Relaxed structures: Sr2TcO4

Films of Sr2TcO4 with (001) faces were cut to different thicknesses. Each has the bulk's composition, and bare surfaces. The in-plane lattice was held at the bulk's, and all atoms relaxed.

The (001) surface of Sr2TcO4 (I4/mmm), 6.4 Å film, relaxed in r2SCAN (VASP):
7
Lattice="3.8499 0 0 0 3.8499 0 0 0 17.1777" pbc="T T F"
O 1.925 1.925 6.489
Sr 0 0 6.67
O 1.925 0 8.589
O 0 1.925 8.589
Tc 1.925 1.925 8.589
Sr 0 0 10.508
O 1.925 1.925 10.689

The (001) surface of Sr2TcO4 (I4/mmm), 6.4 Å film, relaxed in PBEsol (Quantum ESPRESSO):
7
Lattice="3.8335 0 0 0 3.8335 0 0 0 17.1777" pbc="T T F"
O 1.917 1.917 6.506
Sr 0 0 6.699
O 1.917 0 8.589
O 0 1.917 8.589
Tc 1.917 1.917 8.589
Sr 0 0 10.479
O 1.917 1.917 10.671

The (001) surface of Sr2TcO4 (I4/mmm), 12.8 Å film, relaxed in r2SCAN (VASP):
14
Lattice="3.8499 0 0 0 3.8499 0 0 0 23.5933" pbc="T T F"
O 1.925 1.925 6.45
Sr 0 0 6.638
O 1.925 0 8.536
O 0 1.925 8.536
Tc 1.925 1.925 8.536
Sr 0 0 10.491
O 1.925 1.925 10.661
O 0 0 12.932
Sr 1.925 1.925 13.102
Tc 0 0 15.057
O 1.925 0 15.057
O 0 1.925 15.057
Sr 1.925 1.925 16.955
O 0 0 17.143

The (001) surface of Sr2TcO4 (I4/mmm), 12.8 Å film, relaxed in PBEsol (Quantum ESPRESSO):
14
Lattice="3.8335 0 0 0 3.8335 0 0 0 23.5933" pbc="T T F"
O 1.917 1.917 6.507
Sr 0 0 6.706
O 1.917 0 8.575
O 0 1.917 8.575
Tc 1.917 1.917 8.575
Sr 0 0 10.507
O 1.917 1.917 10.683
O 0 0 12.91
Sr 1.917 1.917 13.086
Tc 0 0 15.018
O 1.917 0 15.018
O 0 1.917 15.018
Sr 1.917 1.917 16.887
O 0 0 17.087

The (001) surface of Sr2TcO4 (I4/mmm), 19.2 Å film, relaxed in r2SCAN (VASP):
21
Lattice="3.8499 0 0 0 3.8499 0 0 0 30.0088" pbc="T T F"
O 1.925 1.925 6.419
Sr 0 0 6.606
O 1.925 0 8.506
O 0 1.925 8.506
Tc 1.925 1.925 8.507
Sr 0 0 10.463
O 1.925 1.925 10.63
O 0 0 12.896
Sr 1.925 1.925 13.074
Tc 0 0 15.004
O 1.925 0 15.004
O 0 1.925 15.004
Sr 1.925 1.925 16.935
O 0 0 17.113
O 1.925 1.925 19.379
Sr 0 0 19.546
O 1.925 0 21.503
O 0 1.925 21.503
Tc 1.925 1.925 21.502
Sr 0 0 23.403
O 1.925 1.925 23.59

The (001) surface of Sr2TcO4 (I4/mmm), 19.2 Å film, relaxed in PBEsol (Quantum ESPRESSO):
21
Lattice="3.8335 0 0 0 3.8335 0 0 0 30.0088" pbc="T T F"
O 1.917 1.917 6.511
Sr 0 0 6.711
O 1.917 0 8.579
O 0 1.917 8.579
Tc 1.917 1.917 8.579
Sr 0 0 10.512
O 1.917 1.917 10.686
O 0 0 12.912
Sr 1.917 1.917 13.096
Tc 0 0 15.004
O 1.917 0 15.004
O 0 1.917 15.004
Sr 1.917 1.917 16.913
O 0 0 17.096
O 1.917 1.917 19.323
Sr 0 0 19.497
O 1.917 0 21.429
O 0 1.917 21.429
Tc 1.917 1.917 21.429
Sr 0 0 23.298
O 1.917 1.917 23.498
